Relaxed structures: CoAl

In CoAl, every Al atom was replaced by B or Ga. Each began in the structure of CoAl, and the atoms and the lattice relaxed within its symmetry.

CoAl (Pm-3m), relaxed in RPBE (VASP):
{"group": "Pm-3m", "cell": {"a": 2.872}, "sites": [["Al", "1a", 0, 0, 0], ["Co", "1b", 0.5, 0.5, 0.5]]}

CoB (Pm-3m), unstable to distortion according to a learned potential, relaxed in RPBE (VASP):
{"group": "Pm-3m", "cell": {"a": 2.493}, "sites": [["B", "1a", 0, 0, 0], ["Co", "1b", 0.5, 0.5, 0.5]]}

CoB (Pm-3m), unstable to distortion according to a learned potential, relaxed in r2SCAN (our DFT code):
{"group": "Pm-3m", "cell": {"a": 2.459}, "sites": [["B", "1a", 0, 0, 0], ["Co", "1b", 0.5, 0.5, 0.5]]}

CoGa (Pm-3m), held on the lattice of CoAl, spin-polarized, relaxed in RPBE (VASP):
{"group": "Pm-3m", "cell": {"a": 2.872}, "sites": [["Co", "1b", 0.5, 0.5, 0.5], ["Ga", "1a", 0, 0, 0]]}

CoGa (Pm-3m), held on the lattice of CoAl, spin-polarized, relaxed in r2SCAN (our DFT code):
{"group": "Pm-3m", "cell": {"a": 2.823}, "sites": [["Co", "1b", 0.5, 0.5, 0.5], ["Ga", "1a", 0, 0, 0]]}
